Relaxed structures: Rb2TeCl6

In Rb2TeCl6, a fraction x of the Cl atoms was replaced by Br. Every composition used one cell of 9 atoms with 6 of these sites, and the atoms and the lattice relaxed.

Rb2TeCl6 (Fm-3m), relaxed in LDA:
{"group": "Fm-3m", "cell": {"a": 9.887}, "sites": [["Cl", "24e", 0, 0, 0.255], ["Rb", "8c", 0.25, 0.25, 0.25], ["Te", "4a", 0, 0, 0]]}

Rb2TeCl6 (Fm-3m), relaxed in r2SCAN:
{"group": "Fm-3m", "cell": {"a": 10.309}, "sites": [["Cl", "24e", 0, 0, 0.2473], ["Rb", "8c", 0.25, 0.25, 0.25], ["Te", "4a", 0, 0, 0]]}

Rb2TeBrCl5 (I4mm), relaxed in r2SCAN:
{"group": "I4mm", "cell": {"a": 7.356, "c": 10.448}, "sites": [["Br", "2a", 0, 0, 0.7433], ["Cl", "2a", 0, 0, 0.2468], ["Cl", "8c", 0.2452, 0.2452, 0.0011], ["Rb", "4b", 0, 0.5, 0.2519], ["Te", "2a", 0, 0, 0.0017]]}

Rb2TeBr3Cl3 (Fmm2), relaxed in r2SCAN:
{"group": "Fmm2", "cell": {"a": 10.505, "b": 10.678, "c": 10.653}, "sites": [["Br", "4a", 0, 0, 0.2518], ["Br", "8c", 0, 0.2458, 0.4994], ["Cl", "4a", 0, 0, 0.7575], ["Cl", "8d", 0.2427, 0, 0.9979], ["Rb", "8b", 0.25, 0.25, 0.2491], ["Te", "4a", 0, 0, 0.998]]}

Rb2TeBr5Cl (I4mm), unstable to distortion according to a learned potential, relaxed in r2SCAN:
{"group": "I4mm", "cell": {"a": 7.66, "c": 10.714}, "sites": [["Br", "2a", 0, 0, 0.2503], ["Br", "8c", 0.2494, 0.2494, 0.4987], ["Cl", "2a", 0, 0, 0.7591], ["Rb", "4b", 0, 0.5, 0.2488], ["Te", "2a", 0, 0, 0.998]]}

Rb2TeBr6 (Fm-3m), unstable to distortion according to a learned potential, relaxed in LDA:
{"group": "Fm-3m", "cell": {"a": 10.423}, "sites": [["Br", "24e", 0, 0, 0.2571], ["Rb", "8c", 0.25, 0.25, 0.25], ["Te", "4a", 0, 0, 0]]}
